Relaxed structures: Ga2AsSb

One point defect at a time was put into Ga2AsSb: Ga-on-As antisite (site 2 of 3); As interstitial. The perfect cell has 24 atoms. Its lattice was held, and the atoms relaxed.

Ga2AsSb (Pmm2), relaxed in PBEsol:
{"group": "Pmm2", "cell": {"a": 4.171, "b": 4.171, "c": 17.615}, "sites": [["As", "1b", 0, 0.5, 0.5914], ["As", "1c", 0.5, 0, 0.0794], ["As", "1c", 0.5, 0, 0.7459], ["Ga", "1a", 0, 0, 0.0017], ["Ga", "1a", 0, 0, 0.3355], ["Ga", "1a", 0, 0, 0.6686], ["Ga", "1d", 0.5, 0.5, 0.1569], ["Ga", "1d", 0.5, 0.5, 0.514], ["Ga", "1d", 0.5, 0.5, 0.8233], ["Sb", "1b", 0, 0.5, 0.2464], ["Sb", "1b", 0, 0.5, 0.9125], ["Sb", "1c", 0.5, 0, 0.4245]]}

A neutral Ga-on-As antisite (site 2 of 3) in Ga2AsSb (Pmm2), 24-atom cell, relaxed in PBEsol:
24
Lattice="-4.1713 4.1712 0 4.1713 4.1712 0 0 -4.1712 -17.6148" pbc="T T T"
Sb -2.086 0 -16.091
Sb 2.086 0 -16.056
Ga -2.086 2.072 -14.496
Ga 2.086 2.099 -14.496
As 0 -2.086 -13.136
As 0 2.086 -13.136
Ga -0.003 0 -11.751
Ga 0.003 4.171 -11.751
Ga -2.086 0 -10.398
As 2.086 0 -10.41
Ga -2.086 2.091 -9.108
Ga 2.086 2.08 -9.108
Sb 0 2.086 -7.495
Sb 0 6.257 -7.495
Ga -0.018 0 -5.907
Ga 0.018 4.171 -5.907
Sb -2.086 4.171 -4.359
Sb 2.086 4.171 -4.316
Ga -2.086 2.097 -2.753
Ga 2.086 2.074 -2.753
As 0 2.086 -1.394
As 0 6.257 -1.394
Ga 0.01 4.171 -0.026
Ga 4.161 4.171 -0.026

A neutral Ga-on-As antisite (site 2 of 3) in Ga2AsSb (Pmm2), 24-atom cell, relaxed in r2SCAN:
24
Lattice="-4.1795 4.1795 0 4.1795 4.1795 0 0 -4.1795 -17.6608" pbc="T T T"
Sb -2.09 0 -16.133
Sb 2.09 0 -16.103
Ga -2.09 2.078 -14.538
Ga 2.09 2.102 -14.538
As 0 -2.09 -13.176
As 0 2.09 -13.176
Ga -0.001 0 -11.784
Ga 0.001 4.18 -11.784
Ga -2.09 0 -10.422
As 2.09 0 -10.439
Ga -2.09 2.1 -9.127
Ga 2.09 2.08 -9.127
Sb 0 2.09 -7.511
Sb 0 6.269 -7.511
Ga -0.016 0 -5.919
Ga 0.016 4.18 -5.919
Sb -2.09 4.18 -4.366
Sb 2.09 4.18 -4.326
Ga -2.09 2.099 -2.76
Ga 2.09 2.08 -2.76
As 0 2.09 -1.398
As 0 6.269 -1.398
Ga 0.009 4.18 -0.027
Ga 4.171 4.18 -0.027

A neutral As interstitial in Ga2AsSb (Pmm2), 24-atom cell, relaxed in PBEsol:
25
Lattice="-4.1713 4.1712 0 4.1713 4.1712 0 0 -4.1712 -17.6148" pbc="T T T"
Ga -0.108 0.163 -17.492
Ga 3.834 -0.085 -17.439
Sb -2.277 0.037 -16.035
Sb 1.862 -0.026 -15.819
Ga -2.222 2.019 -14.354
Ga 2.035 2.145 -14.438
As -0.049 2.061 -13.123
As -0.096 -2.113 -13.029
Ga 0.02 -0.001 -11.762
Ga -0.002 4.109 -11.76
As 2.119 -0.073 -10.444
As -2.056 -0.003 -10.449
Ga 2.204 2.04 -9.203
Ga -2.046 2.054 -9.047
Sb 0.174 1.952 -7.649
Sb 0.037 6.168 -7.52
Ga 0.628 4.017 -6.146
Ga 0.344 -0.072 -6.02
Sb -1.556 3.902 -4.661
Sb 2.551 4.577 -4.336
Ga 2.585 2.131 -3.52
As 0.565 1.165 -2.625
Ga -2.509 3.026 -2.311
As -0.368 6.283 -1.347
As -0.671 2.183 -0.874
